Relaxed structures: LuTaO4

In LuTaO4, a fraction x of the Ta atoms was replaced by Nb. Every composition used one cell of 12 atoms with 2 of these sites, and the atoms and the lattice relaxed.

Lu2TaNbO8 (C2), relaxed in HSE06 (VASP):
{"group": "C2", "cell": {"a": 6.949, "b": 10.873, "c": 5.034, "beta": 131.12}, "sites": [["Lu", "2a", 0, 0.8694, 0], ["Lu", "2b", 0, 0.1305, 0.5], ["Nb", "2b", 0, 0.6053, 0.5], ["O", "4c", 0.159, 0.7095, 0.4092], ["O", "4c", 0.1592, 0.2895, 0.9099], ["O", "4c", 0.2412, 0.5315, 0.9598], ["O", "4c", 0.2498, 0.9679, 0.534], ["Ta", "2a", 0, 0.3978, 0]]}

Lu2TaNbO8 (C2), relaxed in PBEsol (VASP):
{"group": "C2", "cell": {"a": 6.908, "b": 10.793, "c": 5.021, "beta": 131.18}, "sites": [["Lu", "2a", 0, 0.8694, 0], ["Lu", "2b", 0, 0.1305, 0.5], ["Nb", "2b", 0, 0.6055, 0.5], ["O", "4c", 0.1608, 0.7117, 0.409], ["O", "4c", 0.1611, 0.2874, 0.9108], ["O", "4c", 0.243, 0.5307, 0.9642], ["O", "4c", 0.2485, 0.9687, 0.5299], ["Ta", "2a", 0, 0.3977, 0]]}

LuNbO4 (C2/c), relaxed in HSE06 (VASP):
{"group": "C2/c", "cell": {"a": 6.99, "b": 10.874, "c": 5.044, "beta": 131.68}, "sites": [["Lu", "4e", 0, 0.1289, 0.75], ["Nb", "4e", 0, 0.393, 0.25], ["O", "8f", 0.1603, 0.2899, 0.1601], ["O", "8f", 0.2478, 0.4676, 0.7066]]}
